Relaxed structures: NbRu3

Hydrostatic pressure was applied to NbRu3. The atoms and the lattice relaxed at each pressure.

NbRu3 (Pm-3m), at 2.5 GPa, relaxed in PBEsol (GPAW):
{"group": "Pm-3m", "cell": {"a": 3.837}, "sites": [["Nb", "1a", 0, 0, 0], ["Ru", "3c", 0, 0.5, 0.5]]}

NbRu3 (Pm-3m), at 5 GPa, relaxed in PBEsol (GPAW):
{"group": "Pm-3m", "cell": {"a": 3.827}, "sites": [["Nb", "1a", 0, 0, 0], ["Ru", "3c", 0, 0.5, 0.5]]}

NbRu3 (Pm-3m), at 7.5 GPa, relaxed in PBEsol (GPAW):
{"group": "Pm-3m", "cell": {"a": 3.817}, "sites": [["Nb", "1a", 0, 0, 0], ["Ru", "3c", 0, 0.5, 0.5]]}

NbRu3 (Pm-3m), at 10 GPa, relaxed in PBEsol (GPAW):
{"group": "Pm-3m", "cell": {"a": 3.807}, "sites": [["Nb", "1a", 0, 0, 0], ["Ru", "3c", 0, 0.5, 0.5]]}
